Relaxed structures: Ga4BP5

In Ga4BP5, one P atom in 25 (site 2 of 3) was replaced by Ge or Sb. All runs used one cell of 50 atoms, in which the atoms and the lattice relaxed.

Ga4BP5 (I-4m2), relaxed in r2SCAN0:
{"group": "I-4m2", "cell": {"a": 3.692, "c": 26.719}, "sites": [["B", "2a", 0, 0, 0], ["Ga", "4e", 0, 0, 0.1975], ["Ga", "4e", 0, 0, 0.4074], ["P", "2c", 0, 0.5, 0.25], ["P", "4f", 0, 0.5, 0.0395], ["P", "4f", 0, 0.5, 0.6449]]}

Ge substituting for P (site 2 of 3) in Ga4BP5 (I-4m2), 1 in 25, relaxed in r2SCAN:
50
Lattice="-7.3956 -3.7143 0 -3.6973 7.4276 0 1.8492 5.5709 -13.4479" pbc="T T T"
P -5.544 3.686 -12.408
P -1.851 3.742 -12.408
Ge -5.546 7.427 -12.431
P -1.849 7.433 -12.391
P -1.847 11.136 -12.391
Ga -3.697 3.714 -10.962
Ga 0.005 7.431 -10.96
Ga -3.701 11.139 -10.96
Ga -7.405 7.426 -10.911
Ga -3.687 7.429 -10.911
P 0 5.571 -9.556
P -3.71 1.867 -9.54
P -7.411 5.56 -9.537
P -3.685 5.56 -9.54
P -3.681 9.295 -9.537
Ga -5.553 1.868 -8.122
Ga -5.546 5.567 -8.134
Ga -1.842 5.56 -8.122
Ga -5.546 9.288 -8.134
Ga -1.848 9.285 -8.105
P -5.547 0.008 -6.718
P -5.55 3.719 -6.715
P -1.845 3.709 -6.715
P -5.546 7.427 -6.73
P -1.848 7.42 -6.718
Ga -7.395 0.003 -5.301
Ga -3.696 0 -5.311
Ga -7.395 3.71 -5.301
Ga -3.697 3.714 -5.302
Ga -3.699 7.428 -5.311
P -7.395 1.857 -3.89
P -3.712 1.851 -3.902
P -0.008 1.858 -3.907
P -7.387 5.569 -3.907
P -3.683 5.577 -3.902
Ga -5.547 -1.857 -2.513
Ga -9.239 1.855 -2.473
Ga -5.552 1.858 -2.473
Ga -1.863 1.85 -2.502
Ga -5.532 5.577 -2.502
P -5.545 -0.021 -1.079
P -1.849 0 -1.067
P -9.245 3.734 -1.079
P -5.54 3.737 -1.076
P -1.855 3.69 -1.076
B -7.401 -0.08 -0.023
B -3.704 0.008 0.001
B -11.087 3.705 0.001
B -3.697 3.714 -0.004
B -7.39 3.793 -0.023

Ge substituting for P (site 2 of 3) in Ga4BP5 (I-4m2), 1 in 25, relaxed in PBEsol:
50
Lattice="-7.3639 -3.7005 0 -3.682 7.401 0 1.841 5.5507 -13.4181" pbc="T T T"
B -1.847 5.563 -13.417
B -9.198 9.239 -13.417
P -5.519 3.667 -12.395
P -1.845 3.734 -12.395
Ge -5.523 7.401 -12.426
P -1.841 7.408 -12.379
P -1.841 11.095 -12.379
Ga -3.682 3.7 -10.946
Ga -7.374 7.399 -10.9
Ga -3.672 7.403 -10.9
Ga 0.005 7.404 -10.946
Ga -3.687 11.099 -10.946
P -3.695 1.86 -9.527
P -7.381 5.541 -9.524
P -3.669 5.541 -9.527
P 0 5.551 -9.542
P -3.665 9.261 -9.524
Ga -5.529 1.863 -8.107
Ga -5.523 5.547 -8.121
Ga -1.834 5.538 -8.107
Ga -5.522 9.255 -8.121
Ga -1.841 9.251 -8.089
P -5.524 0.009 -6.704
P -5.526 3.707 -6.699
P -1.838 3.694 -6.699
P -5.523 7.401 -6.716
P -1.84 7.392 -6.704
Ga -7.364 0.004 -5.285
Ga -3.681 0 -5.295
Ga -7.364 3.697 -5.285
Ga -3.682 3.7 -5.284
Ga -3.683 7.401 -5.295
P -3.699 1.843 -3.885
P -7.364 1.85 -3.875
P -0.009 1.851 -3.892
P -7.355 5.55 -3.892
P -3.664 5.558 -3.885
Ga -5.523 -1.85 -2.498
Ga -9.197 1.848 -2.454
Ga -1.857 1.842 -2.486
Ga -5.531 1.852 -2.454
Ga -5.507 5.559 -2.486
P -5.523 -0.022 -1.059
P -9.204 3.722 -1.059
P -5.518 3.726 -1.056
P -1.846 3.675 -1.056
P -1.841 0 -1.047
B -7.369 -0.092 -0.028
B -3.682 3.7 -0.002
B -7.359 3.792 -0.028

Sb substituting for P (site 2 of 3) in Ga4BP5 (I-4m2), 1 in 25, relaxed in r2SCAN:
50
Lattice="-7.4471 -3.7263 0 -3.7236 7.4528 0 1.8617 5.5895 -13.4486" pbc="T T T"
P -5.574 3.663 -12.408
P -1.873 3.79 -12.408
P -1.825 7.463 -12.391
P -1.899 11.169 -12.391
Sb -5.585 7.453 -12.344
Ga -3.724 3.726 -10.973
Ga 0.026 7.449 -10.969
Ga -3.75 11.183 -10.969
Ga -7.616 7.45 -10.827
Ga -3.555 7.456 -10.827
P 0 5.59 -9.552
P -3.749 1.896 -9.513
P -7.472 5.554 -9.51
P -3.698 5.557 -9.513
P -3.699 9.351 -9.51
Ga -5.602 1.888 -8.113
Ga -5.585 5.595 -8.132
Ga -1.845 5.565 -8.113
Ga -5.586 9.31 -8.132
Ga -1.862 9.316 -8.084
P -5.582 0.016 -6.714
P -5.59 3.742 -6.71
P -1.857 3.711 -6.71
P -1.865 7.437 -6.714
P -5.585 7.453 -6.724
Ga -7.446 0 -5.31
Ga -3.725 0.005 -5.316
Ga -7.449 3.727 -5.31
Ga -3.724 3.726 -5.306
Ga -3.722 7.448 -5.316
P -7.447 1.863 -3.906
P -3.745 1.858 -3.905
P -0.012 1.863 -3.92
P -7.435 5.59 -3.92
P -3.702 5.595 -3.905
Ga -5.585 -1.863 -2.548
Ga -1.881 1.847 -2.523
Ga -9.291 1.86 -2.486
Ga -5.603 1.866 -2.486
Ga -5.566 5.606 -2.523
P -5.585 -0.032 -1.104
P -1.862 0 -1.081
P -1.867 3.688 -1.098
P -9.309 3.759 -1.104
P -5.58 3.765 -1.098
B -7.445 -0.181 -0.082
B -7.449 3.908 -0.082
B -3.726 0.017 -0.005
B -3.724 3.726 -0.004
B -3.722 7.436 -0.005

Sb substituting for P (site 2 of 3) in Ga4BP5 (I-4m2), 1 in 25, relaxed in PBEsol:
50
Lattice="-7.4156 -3.713 0 -3.708 7.4263 0 1.8538 5.5697 -13.4157" pbc="T T T"
P -5.549 3.643 -12.393
P -1.867 3.783 -12.393
P -1.817 7.438 -12.38
P -1.891 11.128 -12.38
Sb -5.562 7.426 -12.329
Ga -3.708 3.713 -10.957
Ga 0.027 7.422 -10.954
Ga -3.735 11.144 -10.954
Ga -7.589 7.423 -10.808
Ga -3.535 7.43 -10.808
P -3.732 1.891 -9.497
P -7.441 5.532 -9.495
P -3.683 5.535 -9.497
P 0 5.57 -9.536
P -3.683 9.321 -9.495
Ga -5.578 1.884 -8.096
Ga -1.837 5.542 -8.096
Ga -5.563 5.577 -8.116
Ga -5.561 9.276 -8.116
Ga -1.854 9.283 -8.066
P -5.558 0.017 -6.699
P -5.566 3.731 -6.693
P -1.849 3.696 -6.693
P -5.562 7.426 -6.707
P -1.858 7.409 -6.699
Ga -7.414 0 -5.294
Ga -3.71 0.006 -5.298
Ga -7.418 3.714 -5.294
Ga -3.708 3.713 -5.287
Ga -3.706 7.42 -5.298
P -7.416 1.857 -3.891
P -3.733 1.851 -3.886
P -0.013 1.857 -3.905
P -7.403 5.57 -3.905
P -3.682 5.576 -3.886
Ga -5.562 -1.856 -2.533
Ga -1.874 1.84 -2.507
Ga -9.248 1.853 -2.465
Ga -5.583 1.86 -2.465
Ga -5.542 5.587 -2.507
P -5.562 -0.033 -1.085
P -1.854 0 -1.062
P -9.27 3.747 -1.085
P -1.859 3.673 -1.078
P -5.557 3.753 -1.078
B -7.414 -0.189 -0.083
B -7.418 3.903 -0.083
B -3.711 0.022 -0.006
B -3.708 3.713 -0.005
B -3.704 7.404 -0.006

Sb substituting for P (site 2 of 3) in Ga4BP5 (I-4m2), 1 in 25, relaxed in r2SCAN0:
50
Lattice="-7.4191 -3.7127 0 -3.7096 7.4257 0 1.8547 5.5692 -13.4106" pbc="T T T"
P -5.553 3.652 -12.373
P -1.866 3.774 -12.373
P -1.818 7.436 -12.357
P -1.891 11.129 -12.357
Sb -5.564 7.426 -12.31
Ga -3.71 3.713 -10.943
Ga 0.026 7.422 -10.938
Ga -3.736 11.142 -10.938
Ga -7.585 7.423 -10.798
Ga -3.544 7.428 -10.798
P -3.735 1.889 -9.487
P -7.443 5.535 -9.483
P -3.684 5.537 -9.487
P 0 5.569 -9.525
P -3.685 9.317 -9.483
Ga -5.581 1.881 -8.09
Ga -1.838 5.545 -8.09
Ga -5.564 5.575 -8.109
Ga -5.565 9.276 -8.109
Ga -1.855 9.282 -8.061
P -5.562 0.016 -6.695
P -5.569 3.728 -6.692
P -1.85 3.698 -6.692
P -5.564 7.426 -6.705
P -1.858 7.41 -6.695
Ga -7.418 0 -5.295
Ga -3.711 0.005 -5.301
Ga -7.421 3.713 -5.295
Ga -3.71 3.713 -5.291
Ga -3.708 7.421 -5.301
P -7.419 1.856 -3.894
P -3.73 1.851 -3.894
P -0.012 1.856 -3.909
P -7.407 5.57 -3.909
P -3.689 5.575 -3.894
Ga -5.564 -1.856 -2.538
Ga -1.873 1.841 -2.514
Ga -9.257 1.854 -2.479
Ga -5.581 1.859 -2.479
Ga -5.546 5.585 -2.514
P -5.563 -0.031 -1.1
P -1.855 0 -1.076
P -9.275 3.744 -1.1
P -5.558 3.75 -1.095
P -1.861 3.676 -1.095
B -7.417 -0.174 -0.08
B -7.421 3.887 -0.08
B -3.712 0.017 -0.005
B -3.71 3.713 -0.004
B -3.707 7.409 -0.005
